Relaxed structures: ZrTiN2

One point defect at a time was put into ZrTiN2: N vacancy; Zr vacancy; O interstitial. The perfect cell has 28 atoms. Its lattice was held, and the atoms relaxed.

A neutral Zr vacancy in ZrTiN2 (R-3m), 28-atom cell, relaxed in PBE (VASP):
{"group": "R-3", "cell": {"a": 8.307, "c": 15.304}, "sites": [["N", "6c", 0, 0, 0.2458], ["N", "18f", 0.0467, 0.8107, 0.4215], ["N", "18f", 0.0491, 0.8057, 0.9101], ["Ti", "3b", 0, 0, 0.5], ["Ti", "18f", 0.0522, 0.8246, 0.1613], ["Zr", "18f", 0.0539, 0.8056, 0.6687]]}

A neutral O interstitial in ZrTiN2 (R-3m), 28-atom cell, relaxed in PBE (VASP):
{"group": "R3", "cell": {"a": 8.307, "c": 15.304}, "sites": [["N", "3a", 0, 0, 0.4697], ["N", "3a", 0, 0, 0.9443], ["N", "9b", 0.0516, 0.8142, 0.6269], ["N", "9b", 0.0538, 0.7787, 0.1419], ["N", "9b", 0.1376, 0.4269, 0.4678], ["N", "9b", 0.1437, 0.4287, 0.9581], ["O", "3a", 0, 0, 0.0954], ["Ti", "3a", 0, 0, 0.2199], ["Ti", "9b", 0.0463, 0.8078, 0.8813], ["Ti", "9b", 0.1433, 0.4308, 0.214], ["Zr", "3a", 0, 0, 0.716], ["Zr", "9b", 0.0496, 0.8109, 0.3795], ["Zr", "9b", 0.138, 0.4247, 0.712]]}
